Relaxed structures: B3NPAs

Hydrostatic pressure was applied to B3NPAs. The atoms and the lattice relaxed at each pressure.

B3NPAs (Cm), unstable to distortion according to a learned potential, relaxed in r2SCAN (VASP):
{"group": "Cm", "cell": {"a": 15.975, "b": 3.101, "c": 5.354, "beta": 109.49}, "sites": [["As", "2a", 0.0384, 0, 0.3752], ["As", "2a", 0.2095, 0.5, 0.3711], ["B", "2a", 0.004, 0.5, 0.5537], ["B", "2a", 0.1496, 0.5, 0.9738], ["B", "2a", 0.1672, 0, 0.5046], ["B", "2a", 0.3425, 0.5, 0.5346], ["B", "2a", 0.3441, 0, 0.9856], ["B", "2a", 0.4906, 0.5, 0.9626], ["N", "2a", 0.0362, 0.5, 0.8681], ["N", "2a", 0.382, 0.5, 0.8629], ["P", "2a", 0.2052, 0, 0.8695], ["P", "2a", 0.3807, 0, 0.3882]]}

B3NPAs (Cm), at 2.5 GPa, relaxed in PBEsol (VASP):
{"group": "Cm", "cell": {"a": 15.859, "b": 3.066, "c": 5.322, "beta": 109.39}, "sites": [["As", "2a", 0.0382, 0, 0.3745], ["As", "2a", 0.21, 0.5, 0.3693], ["B", "2a", 0.0042, 0.5, 0.5568], ["B", "2a", 0.1481, 0.5, 0.9726], ["B", "2a", 0.1673, 0, 0.5055], ["B", "2a", 0.3429, 0.5, 0.5367], ["B", "2a", 0.345, 0, 0.983], ["B", "2a", 0.4909, 0.5, 0.9612], ["N", "2a", 0.0357, 0.5, 0.8702], ["N", "2a", 0.3818, 0.5, 0.8631], ["P", "2a", 0.2054, 0, 0.8709], ["P", "2a", 0.3807, 0, 0.3863]]}

B3NPAs (Cm), at 2.5 GPa, relaxed in r2SCAN (VASP):
{"group": "Cm", "cell": {"a": 15.906, "b": 3.084, "c": 5.333, "beta": 109.46}, "sites": [["As", "2a", 0.0384, 0, 0.3751], ["As", "2a", 0.2096, 0.5, 0.3707], ["B", "2a", 0.004, 0.5, 0.554], ["B", "2a", 0.1495, 0.5, 0.9738], ["B", "2a", 0.1672, 0, 0.5048], ["B", "2a", 0.3425, 0.5, 0.5346], ["B", "2a", 0.3442, 0, 0.9851], ["B", "2a", 0.4908, 0.5, 0.9626], ["N", "2a", 0.0361, 0.5, 0.8688], ["N", "2a", 0.3819, 0.5, 0.8631], ["P", "2a", 0.2053, 0, 0.8698], ["P", "2a", 0.3807, 0, 0.3876]]}

B3NPAs (Cm), at 5 GPa, relaxed in PBEsol (VASP):
{"group": "Cm", "cell": {"a": 15.794, "b": 3.05, "c": 5.302, "beta": 109.37}, "sites": [["As", "2a", 0.0382, 0, 0.3743], ["As", "2a", 0.2101, 0.5, 0.3689], ["B", "2a", 0.0042, 0.5, 0.5571], ["B", "2a", 0.1479, 0.5, 0.9725], ["B", "2a", 0.1673, 0, 0.5057], ["B", "2a", 0.3429, 0.5, 0.5367], ["B", "2a", 0.345, 0, 0.9826], ["B", "2a", 0.491, 0.5, 0.9611], ["N", "2a", 0.0356, 0.5, 0.8709], ["N", "2a", 0.3817, 0.5, 0.8633], ["P", "2a", 0.2055, 0, 0.8712], ["P", "2a", 0.3806, 0, 0.3857]]}

B3NPAs (Cm), at 5 GPa, relaxed in r2SCAN (VASP):
{"group": "Cm", "cell": {"a": 15.842, "b": 3.069, "c": 5.312, "beta": 109.43}, "sites": [["As", "2a", 0.0384, 0, 0.3749], ["As", "2a", 0.2097, 0.5, 0.3704], ["B", "2a", 0.004, 0.5, 0.5543], ["B", "2a", 0.1494, 0.5, 0.9737], ["B", "2a", 0.1672, 0, 0.505], ["B", "2a", 0.3425, 0.5, 0.5346], ["B", "2a", 0.3443, 0, 0.9846], ["B", "2a", 0.4909, 0.5, 0.9625], ["N", "2a", 0.036, 0.5, 0.8694], ["N", "2a", 0.3817, 0.5, 0.8633], ["P", "2a", 0.2054, 0, 0.8701], ["P", "2a", 0.3806, 0, 0.3871]]}

B3NPAs (Cm), at 10 GPa, relaxed in PBEsol (VASP):
{"group": "Cm", "cell": {"a": 15.674, "b": 3.022, "c": 5.264, "beta": 109.34}, "sites": [["As", "2a", 0.0382, 0, 0.374], ["As", "2a", 0.2102, 0.5, 0.3682], ["B", "2a", 0.0042, 0.5, 0.5578], ["B", "2a", 0.1477, 0.5, 0.9724], ["B", "2a", 0.1674, 0, 0.506], ["B", "2a", 0.3429, 0.5, 0.5368], ["B", "2a", 0.3451, 0, 0.9818], ["B", "2a", 0.4912, 0.5, 0.961], ["N", "2a", 0.0354, 0.5, 0.8721], ["N", "2a", 0.3814, 0.5, 0.8636], ["P", "2a", 0.2058, 0, 0.8718], ["P", "2a", 0.3806, 0, 0.3845]]}

B3NPAs (Cm), at 10 GPa, relaxed in r2SCAN (VASP):
{"group": "Cm", "cell": {"a": 15.722, "b": 3.041, "c": 5.274, "beta": 109.39}, "sites": [["As", "2a", 0.0383, 0, 0.3747], ["As", "2a", 0.2098, 0.5, 0.3698], ["B", "2a", 0.004, 0.5, 0.5549], ["B", "2a", 0.1491, 0.5, 0.9736], ["B", "2a", 0.1673, 0, 0.5053], ["B", "2a", 0.3425, 0.5, 0.5347], ["B", "2a", 0.3444, 0, 0.9837], ["B", "2a", 0.4911, 0.5, 0.9625], ["N", "2a", 0.0358, 0.5, 0.8706], ["N", "2a", 0.3815, 0.5, 0.8636], ["P", "2a", 0.2056, 0, 0.8706], ["P", "2a", 0.3806, 0, 0.386]]}
